Orthorhombic Cd7S3Se2Te2 from first principles

The starting structure is that of CdSe (F-43m), with 3/7 of the Se replaced by S and 2/7 of the Se replaced by Te in one ordered arrangement.

We optimised the atoms and lattice with plane-wave PBE in VASP, keeping the symmetry. For comparison we relaxed it with the machine-learned potential SevenNet-l3i5.

Computing times, on virtual CPUs of a shared server
Method | k-points | One run
PBE (VASP) | 6×6×6 | 3.7 min on 4 CPUs
SevenNet-l3i5 | n/a | under 1 s on 1 CPU
One run is the wall time to compute the 14-atom cell from scratch, at fixed geometry with those k-points, plus any analysis of its bands, orbitals and charges, which differs between methods.

Spin-orbit coupling is left out of the properties listed below, though the crystal holds Te. The formation energy's elemental references include the S8 molecule.

Property | PBE | SevenNet-l3i5
Band gap (eV) | 0.35 | n/a
Formation energy (eV/atom) | −0.560 | −0.573
Volume per atom (Å³) | 29.79 | 29.85
Bulk modulus (GPa) | n/a | 44
Harmonic-mean electron mass (m_e) | 0.065 | n/a
Harmonic-mean hole mass (m_e) | 0.16 | n/a

In PBE the gap is direct; the valence edge is mainly Te p and Se p.

At 0 K, SevenNet-l3i5 finds no imaginary vibration in a supercell of 56 atoms.

The crystal is orthorhombic (Imm2). Its primitive cell in extended XYZ format, in Å:
14
Lattice="0 -4.3868 0 -6.1736 0 0 -3.0868 2.1934 -15.4009" pbc="T T T"
S -4.634 -2.193 -13.402
S -1.547 0 -1.999
S -4.624 -2.193 0
Se -4.633 -2.193 -8.865
Se -1.546 0 -6.536
Cd -6.05 0 0
Cd -6.058 0 -13.41
Cd -3.292 -2.193 -11.208
Cd -6.161 0 -8.699
Cd -3.074 -2.193 -6.702
Cd -6.378 0 -4.193
Cd -2.971 -2.193 -1.991
Te -7.699 0 -11.097
Te -4.612 -2.193 -4.304